Ti8Pb3SiN4 (R-3m)

This crystal was built from Ti2GeN (R-3m) by replacing Ge by Pb, then replacing 25% of the Pb by Si in an ordered pattern.

How was it computed?
We optimised the atoms and lattice with plane-wave r2SCAN in our DFT code, keeping the symmetry. For comparison we relaxed it with the hybrid HSE06 (our DFT code) and PBEsol (our DFT code).

Computing times, on virtual CPUs of a shared AMD EPYC server
Method | k-points | One run
r2SCAN (our DFT code) | 6×6×6 | 77 s on 1 CPU
r2SCAN (VASP) | 6×6×6 | not given
PBEsol (our DFT code) | 6×6×6 | 46 s on 1 CPU
HSE06 (our DFT code) | 6×6×6 | 43 s on 12 CPUs
HISS (our DFT code) | 6×6×6 | 67 s on 8 CPUs
One run is the wall time to compute the 16-atom cell from scratch, at fixed geometry with those k-points, plus any analysis of its bands, orbitals and charges, which differs between methods.

HSE06 tends to make a metal's bands too wide and its moments too large, so a GGA is often nearer to measurement. The density of states is a broadened average over interpolated bands, and can be 20% or more from the value at the Fermi level itself.

Where are the atoms?
The crystal is trigonal (R-3m). Its primitive cell in fractional coordinates:
a, b, c = 6.366, 6.366, 7.626 Å; α, β, γ = 90°, 114.67°, 120°
N 0 0 0.5
N 0 0.5 0.5
N 0.5 0 0.5
N 0.5 0.5 0.5
Ti 0.067 0.7869 0.3471
Ti 0.067 0.2801 0.3471
Ti 0.5688 0.7844 0.3532
Ti 0.5603 0.2801 0.3471
Ti 0.4312 0.2156 0.6468
Ti 0.4397 0.7199 0.6529
Ti 0.933 0.2131 0.6529
Ti 0.933 0.7199 0.6529
Si 0 0 0
Pb 0 0.5 0
Pb 0.5 0 0
Pb 0.5 0.5 0

What is known of its stability?
At 0 K, PBEsol finds no imaginary vibration at the zone centre. Its r2SCAN energy of mixing from Ti2PbN and Ti2SiN in the R-3m structure is +34 meV/atom.

What does the calculation predict?
Method | Formation energy (eV/atom) | Volume per atom (Å³) | Bulk modulus (GPa) | Density of states within 0.4 eV of E_F (states/eV per atom)
r2SCAN | −1.039 | 14.65 | n/a | 0.64
HSE06 | −0.984 | 14.46 | n/a | 0.47
PBEsol | −1.072 | 14.32 | 143 | 0.67

It has no band gap in r2SCAN, and the states at the Fermi level are mainly Ti d. It has none in HSE06 or HISS either.